Relaxed structures: BaNiS2

The amount of Al in BaNiS2 was varied, by putting it in place of one Ni atom in cells of 32 and 16 atoms. In each cell the atoms and the lattice relaxed.

BaNiS2 (P4/nmm), relaxed in PBEsol (SIESTA):
{"group": "P4/nmm", "origin": 2, "cell": {"a": 4.353, "c": 8.798}, "sites": [["Ba", "2c", 0.25, 0.25, 0.2012], ["Ni", "2c", 0.25, 0.25, 0.5875], ["S", "2b", 0.25, 0.75, 0.5], ["S", "2c", 0.25, 0.25, 0.8459]]}

Al substituting for Ni in BaNiS2 (P4/nmm), 12.5% Al, spin-polarized, relaxed in PBE (VASP):
{"group": "I4mm", "cell": {"a": 8.891, "c": 17.965}, "sites": [["Al", "2a", 0, 0, 0.206], ["Ba", "2a", 0, 0, 0.4042], ["Ba", "2a", 0, 0, 0.8976], ["Ba", "4b", 0, 0.5, 0.4016], ["Ba", "8c", 0.2448, 0.2448, 0.5978], ["Ni", "2a", 0, 0, 0.7077], ["Ni", "4b", 0, 0.5, 0.2067], ["Ni", "8c", 0.2474, 0.2474, 0.7922], ["S", "2a", 0, 0, 0.082], ["S", "2a", 0, 0, 0.5776], ["S", "4b", 0, 0.5, 0.0779], ["S", "8c", 0.2488, 0.2488, 0.9221], ["S", "8d", 0, 0.2474, 0.7484], ["S", "8d", 0, 0.254, 0.2526]]}

Al substituting for Ni in BaNiS2 (P4/nmm), 12.5% Al, spin-polarized, relaxed in PBEsol (SIESTA) (doubtful):
{"group": "I4mm", "cell": {"a": 8.771, "c": 17.635}, "sites": [["Al", "2a", 0, 0, 0.2047], ["Ba", "2a", 0, 0, 0.4026], ["Ba", "2a", 0, 0, 0.8961], ["Ba", "4b", 0, 0.5, 0.3996], ["Ba", "8c", 0.2453, 0.2453, 0.5999], ["Ni", "2a", 0, 0, 0.7064], ["Ni", "4b", 0, 0.5, 0.2057], ["Ni", "8c", 0.2477, 0.2477, 0.7935], ["S", "2a", 0, 0, 0.0781], ["S", "2a", 0, 0, 0.5763], ["S", "4b", 0, 0.5, 0.0766], ["S", "8c", 0.2489, 0.2489, 0.9233], ["S", "8d", 0, 0.2477, 0.7487], ["S", "8d", 0, 0.2558, 0.2525]]}

Al substituting for Ni in BaNiS2 (P4/nmm), 25% Al, spin-polarized, relaxed in PBE (VASP):
16
Lattice="-4.4784 4.4784 0 -4.4784 -4.4784 0 4.4784 0 9.0141" pbc="T T T"
S -2.239 0 1.392
S -6.718 0 1.473
Ba -4.478 -2.239 1.736
Ba -4.478 2.239 1.736
Al -6.718 0 3.724
Ni -2.239 0 3.705
S -2.239 -2.226 4.528
S -4.465 0 4.528
S -0.013 0 4.528
S -2.239 2.226 4.528
Ni 0 -2.239 5.257
Ni 0 2.239 5.257
Ba -2.239 0 7.141
Ba 2.239 0 7.324
S 0 -2.239 7.627
S 0 2.239 7.627

Al substituting for Ni in BaNiS2 (P4/nmm), 25% Al, spin-polarized, relaxed in PBEsol (SIESTA) (doubtful):
16
Lattice="-4.4183 4.4183 0 -4.4183 -4.4183 0 4.4183 0 8.8477" pbc="T T T"
S -2.209 0 1.346
S -6.628 0 1.38
Ba -4.418 -2.209 1.744
Ba -4.418 2.209 1.744
Al -6.628 0 3.633
Ni -2.209 0 3.622
S -2.209 -2.177 4.448
S -4.386 0 4.448
S -0.032 0 4.448
S -2.209 2.177 4.448
Ni 0 -2.209 5.188
Ni 0 2.209 5.188
Ba -2.209 0 6.99
Ba 2.209 0 7.155
S 0 -2.209 7.5
S 0 2.209 7.5
